Monoclinic Al2Ga2SnAs2Se from first principles

This crystal was built from Ga4SnSb2Se (I-42m) by replacing Sb by As, then replacing 50% of the Ga by Al in an ordered pattern.

Our DFT code relaxed the cell in HSE06, with our DFT code's soft PAW datasets, plane waves to 420 eV, Gaussian smearing of 0.02 eV, and energies, forces and stresses corrected to twice the k-points along each axis by r2SCAN's change. That geometry also served for G0W0@HSE06 (VASP). A copy was also relaxed with r2SCAN (our DFT code).

Computing times, on virtual CPUs of a shared AMD EPYC server
Method | k-points | One run
HSE06 (our DFT code) | 3×3×3 | 1.8 min on 1 CPU
r2SCAN (our DFT code) | 6×6×6 | 2.6 min on 1 CPU
r2SCAN+D3(BJ) (GPAW) | 6×6×6 | not given
TM (VASP) | 6×6×6 | not given
r2SCAN0 (VASP) | 3×3×3 | not given
G0W0@HSE06 (VASP) | 3×3×3 | not given
evGW0@r2SCAN (VASP) | 3×3×3 | not given
One run is the wall time to compute the 8-atom cell from scratch, at fixed geometry with those k-points, plus any analysis of its bands, orbitals and charges, which differs between methods. Semilocal runs correct the energies, forces and stresses of HSE06 (our DFT code) and r2SCAN0 (VASP) for a coarse k-mesh, and a single run's time leaves them out.

The G0W0@HSE06 gap is rough, as its basis and k-mesh aren't fully converged. The HSE06 k-mesh is coarse, which can put its gap about 0.05 eV off.

The crystal is monoclinic (C2). Its primitive cell in POSCAR format:
Al2Ga2SnAs2Se
1.0
-2.9108 2.8781 5.8732
2.9108 -2.9444 5.9058
2.9108 2.9444 -5.9058
Al Ga Se Sn As
2 2 1 1 2
Direct
0.1304 0.6165 0.0079
0.8696 0.8775 0.4861
0.3751 0.3829 0.4943
0.6249 0.1192 0.0078
0.5 0.5012 0.0012
0 0.9934 0.9934
0.2481 0.7546 0.5028
0.7519 0.2547 0.5065

Property | HSE06 | G0W0@HSE06 | r2SCAN
Band gap (eV) | 1.36 | 1.64 | 1.10
Formation energy (eV/atom) | −0.400 | n/a | −0.398
Volume per atom (Å³) | 24.95 | n/a | 24.85
Harmonic-mean electron mass (m_e) | n/a | n/a | 0.099

In HSE06 the gap is direct. The self-consistent evGW0@r2SCAN in the program VASP gives a band gap of 1.54 eV. r2SCAN0 typically makes a semiconductor's gap 0.7 eV too wide. The hybrid r2SCAN0 in the program VASP disagrees on the band gap, giving 2.28 eV. Local-orbital PBEsol in the program CP2K disagrees on the band gap, giving 0.48 eV.

At 0 K, HSE06 finds no imaginary vibration at the zone centre.